Relaxed structures: Zr3TiN4

One point defect at a time was put into Zr3TiN4: Ti vacancy; H interstitial. The perfect cell has 32 atoms. Its lattice was held, and the atoms relaxed.

Zr3TiN4 (Pmmm), relaxed in PBE (VASP):
{"group": "Pmmm", "cell": {"a": 3.198, "b": 4.529, "c": 6.394}, "sites": [["N", "1f", 0.5, 0.5, 0], ["N", "1h", 0.5, 0.5, 0.5], ["N", "2q", 0, 0, 0.2402], ["Ti", "1b", 0.5, 0, 0], ["Zr", "1d", 0.5, 0, 0.5], ["Zr", "2r", 0, 0.5, 0.2444]]}

A neutral Ti vacancy in Zr3TiN4 (Pmmm), 32-atom cell, relaxed in PBE (VASP):
{"group": "Fmmm", "cell": {"a": 9.059, "b": 12.788, "c": 12.791}, "sites": [["N", "8d", 0.25, 0, 0.25], ["N", "8e", 0.25, 0.25, 0], ["N", "8f", 0.25, 0.25, 0.25], ["N", "8g", 0.2351, 0, 0], ["N", "16m", 0, 0.1209, 0.1247], ["N", "16m", 0, 0.1246, 0.3699], ["Ti", "4a", 0, 0, 0], ["Ti", "8i", 0, 0, 0.2535], ["Zr", "8c", 0, 0.25, 0.25], ["Zr", "8h", 0, 0.2458, 0.5], ["Zr", "32p", 0.2476, 0.1209, 0.3761]]}

A neutral H interstitial in Zr3TiN4 (Pmmm), 32-atom cell, relaxed in PBE (VASP):
{"group": "Fmm2", "cell": {"a": 12.788, "b": 12.791, "c": 9.059}, "sites": [["H", "4a", 0, 0, 0.372], ["N", "8c", 0, 0.1241, 0.0019], ["N", "8c", 0, 0.1326, 0.5081], ["N", "8d", 0.1279, 0, 0.7483], ["N", "8d", 0.1399, 0, 0.2434], ["N", "16e", 0.1292, 0.2487, 0.2504], ["N", "16e", 0.2486, 0.1245, 0.4991], ["Ti", "16e", 0.2495, 0.125, 0.7492], ["Zr", "8c", 0, 0.1233, 0.2514], ["Zr", "8c", 0, 0.126, 0.7514], ["Zr", "8d", 0.1259, 0, 0.4985], ["Zr", "8d", 0.129, 0, 0.999], ["Zr", "16e", 0.1279, 0.2493, 0.0008]]}
